Pb5S2Se2Te (I-4m2)

The starting structure is that of Zn5Se4Te (I-4m2), with Zn replaced by Pb and half of the Se replaced by S in one ordered arrangement.

Structure relaxed by PBEsol in the program VASP. Also run on that structure: the hybrid PBE0 (VASP). Relaxed separately: the machine-learned potential SevenNet-l3i5.

Computing times, on virtual CPUs of a shared server
Method | k-points | One run
PBEsol (VASP) | 6×6×6 | 4.2 min on 2 CPUs
PBE0 (VASP) | 3×3×3 | 5.6 min on 2 CPUs
SevenNet-l3i5 | n/a | under 1 s on 1 CPU
One run is the wall time to compute the 10-atom cell from scratch, at fixed geometry with those k-points, plus any analysis of its bands, orbitals and charges, which differs between methods.

A machine-learned potential finds that this structure, once disturbed, distorts and gains at least 152 meV per atom. The PBE0 k-mesh misses a band edge, which was reached by a step of 0.26 eV along the PBEsol bands. Spin-orbit coupling is left out of the properties listed below, though the crystal holds Pb and Te. The formation energy's elemental references include the S8 molecule. In PBEsol, the valence edge lies off the points of symmetry and was only roughly located, which at times puts the hole mass 10% or more off. A review of the runs doubts the volume per atom, band gap, harmonic-mean electron mass, harmonic-mean hole mass and formation energy from PBEsol (VASP) and PBE0 (VASP), as the cell's symmetry or starting geometry may have kept it from a lower structure.

data_Pb5S2Se2Te
_symmetry_space_group_name_H-M 'I-4m2'
_symmetry_Int_Tables_number 119
_cell_length_a 4.857
_cell_length_b 4.857
_cell_length_c 32.687
_cell_angle_alpha 90
_cell_angle_beta 90
_cell_angle_gamma 90
loop_
_atom_site_label
_atom_site_fract_x
_atom_site_fract_y
_atom_site_fract_z
S1 0.5 0 0.0447
Se1 0 0.5 0.14
Te1 0.5 0 0.25
Pb1 0 0 0.1903
Pb2 0 0 0.4108
Pb3 0 0 0

Property | Method and value
Band gap (eV) | PBEsol gives 0.34, PBE0 gives 1.51
Formation energy (eV/atom) | PBEsol gives −0.244, SevenNet-l3i5 gives −0.354
Volume per atom (Å³) | PBEsol gives 38.56, SevenNet-l3i5 gives 41.03
Harmonic-mean electron mass (m_e) | PBEsol gives 0.559
Harmonic-mean hole mass (m_e) | PBEsol gives 0.50

In PBEsol the gap is indirect; the valence edge is mainly S p and Se p; the conduction edge is mainly Pb p. r2SCAN in the program VASP has no result, as it relaxes the crystal to another structure.

The polar vibrations of monochalcogenides of Ge, Sn or Pb are sensitive to the pseudopotential, the basis and, with a narrow gap or none, the k-mesh. Under one functional, two programs can differ on them by tens of cm⁻¹, and even on whether the cell is stable, so a difference between methods needn't come from the functional. At 0 K, local-orbital PBE in the program CP2K finds a vibration that is very soft or unstable.